Computed properties of Ta2WCO2 (Amm2)

Ta2WCO2 was derived from Ta2WCN2 (Amm2; itself made from TaN by substitution) by replacing N by O.

We optimised the atoms and lattice with plane-wave r2SCAN in our DFT code, keeping the symmetry. For comparison we relaxed it with PBEsol (our DFT code).

Computing times, on virtual CPUs of a shared AMD EPYC server
Method | k-points | One run
r2SCAN (our DFT code) | 14×14×14 | 3.4 min on 1 CPU
r2SCAN (VASP) | 14×14×14 | not given
PBEsol (our DFT code) | 14×14×14 | 2 min on 1 CPU
SCAN (VASP) | 14×14×14 | not given
OFR2 (VASP) | 14×14×14 | not given
HSE06 (our DFT code) | 11×11×11 | 58 s on 8 CPUs
HISS+SOC (our DFT code) | 11×11×11 | 3.9 min on 16 CPUs
RPA@r2SCAN (VASP) | n/a | not given
One run is the wall time to compute the 6-atom cell from scratch, at fixed geometry with those k-points, plus any analysis of its bands, orbitals and charges, which differs between methods. The RPA's time for a cell covers about twenty starts of its program, on the primitive cell and several k-meshes, which count as one run.

A machine-learned potential finds that this structure, once disturbed, distorts and gains at least 145 meV per atom. The formation energy's elemental references include diamond-cubic C. The plasma energy is the unscreened one, from the bands' slopes on the Fermi surface, which was sampled on a fine grid of its own, and not on the k-mesh. It is not the plasmon's energy, which is shifted by transitions between bands. Among metals that have been measured, Drude fits to optical data mostly come within 10% of such values for simple and noble metals. They are up to about 40% lower for transition metals and their compounds, and lower still for strongly correlated ones. The mean over directions is a root mean square. Spin-orbit coupling can matter with Ta and W: in tests on metals with 5d elements, it lowered the plasma energy by 5% typically and 17% at most. The product ρλ of resistivity and mean free path follows from the Fermi surface alone, which was sampled on a fine grid of its own, and not on the k-mesh. It assumes one mean free path λ for all electrons, and gives neither ρ nor λ by itself. The smaller it is, the less resistivity a thin film's or wire's surfaces add. As a guide to real films it is rough: among metals that have been measured, fits to resistivity against thickness match it for some, and are larger for most, at times tenfold. The mean over directions is a harmonic one. Spin-orbit coupling can matter with Ta and W: in tests on W and Pt, it raised ρλ by 10 to 25%.

The crystal is orthorhombic (Amm2). Its primitive cell in JSON:
{"lattice_angstrom": [[-3.0372, 0.0, 0.0], [0.0, 2.875, 0.0], [0.0, -1.4375, -7.6627]], "species": ["C", "O", "O", "Ta", "Ta", "W"], "fractional": [[0.0, 0.774, 0.548], [0.0, 0.4611, 0.9221], [0.0, 0.1077, 0.2153], [0.5, 0.9994, 0.9989], [0.5, 0.6692, 0.3383], [0.5, 0.322, 0.644]]}

Property | r2SCAN | PBEsol
Formation energy (eV/atom) | −0.998 | −0.965
Volume per atom (Å³) | 11.15 | 10.99
Drude plasma energy (mean over directions), in eV | 3.98 | 3.99
Resistivity times mean free path, ρλ (mean over directions), in 10⁻¹⁶ Ω m² | 12.3 | 11.5

It has no band gap in r2SCAN, and the states at the Fermi level are mainly Ta d and W d. It has none in HSE06 or HISS+SOC either.

At 0 K, PBEsol finds it unstable, with imaginary vibration at the zone centre (down to 105i cm⁻¹). The RPA's numerical error is about 5 meV per atom in a crystal with a clear gap and 15 in one without, or at times three times that, so it doesn't resolve smaller differences. In RPA@r2SCAN (VASP), at the r2SCAN geometry, this crystal's formation energy from the elements is −0.976 eV/atom.